Relaxed structures: VRu

The amount of Hf in VRu was varied, by putting it in place of one Ru atom in cells of 32, 16 and 8 atoms. In each cell the atoms and the lattice relaxed.

VRu (Pm-3m), relaxed in vdW-DF3-opt2 (Quantum ESPRESSO):
{"group": "Pm-3m", "cell": {"a": 2.984}, "sites": [["Ru", "1b", 0.5, 0.5, 0.5], ["V", "1a", 0, 0, 0]]}

VRu (Pm-3m), relaxed in MS2 (VASP):
{"group": "Pm-3m", "cell": {"a": 2.977}, "sites": [["Ru", "1b", 0.5, 0.5, 0.5], ["V", "1a", 0, 0, 0]]}

Hf substituting for Ru in VRu (Pm-3m), 6.25% Hf, relaxed in r2SCAN (our DFT code):
{"group": "Fm-3m", "cell": {"a": 11.997}, "sites": [["Hf", "4a", 0, 0, 0], ["Ru", "4b", 0, 0, 0.5], ["Ru", "8c", 0.25, 0.25, 0.25], ["Ru", "24d", 0, 0.25, 0.25], ["Ru", "24e", 0, 0, 0.2539], ["V", "32f", 0.1249, 0.1249, 0.3751], ["V", "32f", 0.1262, 0.1262, 0.1262]]}

Hf substituting for Ru in VRu (Pm-3m), 6.25% Hf, relaxed in PBEsol (our DFT code):
{"group": "Fm-3m", "cell": {"a": 11.932}, "sites": [["Hf", "4a", 0, 0, 0], ["Ru", "4b", 0, 0, 0.5], ["Ru", "8c", 0.25, 0.25, 0.25], ["Ru", "24d", 0, 0.25, 0.25], ["Ru", "24e", 0, 0, 0.2541], ["V", "32f", 0.125, 0.125, 0.375], ["V", "32f", 0.1258, 0.1258, 0.1258]]}

Hf substituting for Ru in VRu (Pm-3m), 6.25% Hf, relaxed in HSE06 (our DFT code):
{"group": "Fm-3m", "cell": {"a": 11.931}, "sites": [["Hf", "4a", 0, 0, 0], ["Ru", "4b", 0, 0, 0.5], ["Ru", "8c", 0.25, 0.25, 0.25], ["Ru", "24d", 0, 0.25, 0.25], ["Ru", "24e", 0, 0, 0.2616], ["V", "32f", 0.1219, 0.1219, 0.1219], ["V", "32f", 0.1269, 0.1269, 0.3731]]}

Hf substituting for Ru in VRu (Pm-3m), 6.25% Hf, relaxed in HISS (our DFT code):
{"group": "Fm-3m", "cell": {"a": 11.962}, "sites": [["Hf", "4a", 0, 0, 0], ["Ru", "4b", 0, 0, 0.5], ["Ru", "8c", 0.25, 0.25, 0.25], ["Ru", "24d", 0, 0.25, 0.25], ["Ru", "24e", 0, 0, 0.26], ["V", "32f", 0.1263, 0.1263, 0.3737], ["V", "32f", 0.1269, 0.1269, 0.1269]]}

Hf substituting for Ru in VRu (Pm-3m), 12.5% Hf, relaxed in r2SCAN (our DFT code):
{"group": "Pm-3m", "cell": {"a": 6.027}, "sites": [["Hf", "1a", 0, 0, 0], ["Ru", "1b", 0.5, 0.5, 0.5], ["Ru", "3c", 0, 0.5, 0.5], ["Ru", "3d", 0, 0, 0.5], ["V", "8g", 0.2528, 0.2528, 0.2528]]}

Hf substituting for Ru in VRu (Pm-3m), 12.5% Hf, relaxed in PBEsol (our DFT code):
{"group": "Pm-3m", "cell": {"a": 5.993}, "sites": [["Hf", "1a", 0, 0, 0], ["Ru", "1b", 0.5, 0.5, 0.5], ["Ru", "3c", 0, 0.5, 0.5], ["Ru", "3d", 0, 0, 0.5], ["V", "8g", 0.252, 0.252, 0.252]]}

Hf substituting for Ru in VRu (Pm-3m), 12.5% Hf, relaxed in HSE06 (our DFT code):
{"group": "Pm-3m", "cell": {"a": 6.0}, "sites": [["Hf", "1a", 0, 0, 0], ["Ru", "1b", 0.5, 0.5, 0.5], ["Ru", "3c", 0, 0.5, 0.5], ["Ru", "3d", 0, 0, 0.5], ["V", "8g", 0.2532, 0.2532, 0.2532]]}

Hf substituting for Ru in VRu (Pm-3m), 12.5% Hf, relaxed in HISS (our DFT code):
{"group": "Pm-3m", "cell": {"a": 5.99}, "sites": [["Hf", "1a", 0, 0, 0], ["Ru", "1b", 0.5, 0.5, 0.5], ["Ru", "3c", 0, 0.5, 0.5], ["Ru", "3d", 0, 0, 0.5], ["V", "8g", 0.2547, 0.2547, 0.2547]]}

Hf substituting for Ru in VRu (Pm-3m), 25% Hf, relaxed in r2SCAN (our DFT code):
{"group": "Im-3m", "cell": {"a": 6.077}, "sites": [["Hf", "2a", 0, 0, 0], ["Ru", "6b", 0, 0, 0.5], ["V", "8c", 0.25, 0.25, 0.25]]}

Hf substituting for Ru in VRu (Pm-3m), 25% Hf, relaxed in PBEsol (our DFT code):
{"group": "Im-3m", "cell": {"a": 6.04}, "sites": [["Hf", "2a", 0, 0, 0], ["Ru", "6b", 0, 0, 0.5], ["V", "8c", 0.25, 0.25, 0.25]]}

Hf substituting for Ru in VRu (Pm-3m), 25% Hf, relaxed in vdW-DF3-opt2 (Quantum ESPRESSO):
{"group": "Im-3m", "cell": {"a": 6.065}, "sites": [["Hf", "2a", 0, 0, 0], ["Ru", "6b", 0, 0, 0.5], ["V", "8c", 0.25, 0.25, 0.25]]}

Hf substituting for Ru in VRu (Pm-3m), 25% Hf, relaxed in LDA (Quantum ESPRESSO):
{"group": "Im-3m", "cell": {"a": 5.988}, "sites": [["Hf", "2a", 0, 0, 0], ["Ru", "6b", 0, 0, 0.5], ["V", "8c", 0.25, 0.25, 0.25]]}

Hf substituting for Ru in VRu (Pm-3m), 25% Hf, relaxed in MS2 (VASP):
{"group": "Im-3m", "cell": {"a": 6.048}, "sites": [["Hf", "2a", 0, 0, 0], ["Ru", "6b", 0, 0, 0.5], ["V", "8c", 0.25, 0.25, 0.25]]}

Hf substituting for Ru in VRu (Pm-3m), 25% Hf, relaxed in HSE06 (our DFT code):
{"group": "Im-3m", "cell": {"a": 6.053}, "sites": [["Hf", "2a", 0, 0, 0], ["Ru", "6b", 0, 0, 0.5], ["V", "8c", 0.25, 0.25, 0.25]]}

Hf substituting for Ru in VRu (Pm-3m), 25% Hf, relaxed in HISS (our DFT code):
{"group": "Im-3m", "cell": {"a": 6.051}, "sites": [["Hf", "2a", 0, 0, 0], ["Ru", "6b", 0, 0, 0.5], ["V", "8c", 0.25, 0.25, 0.25]]}
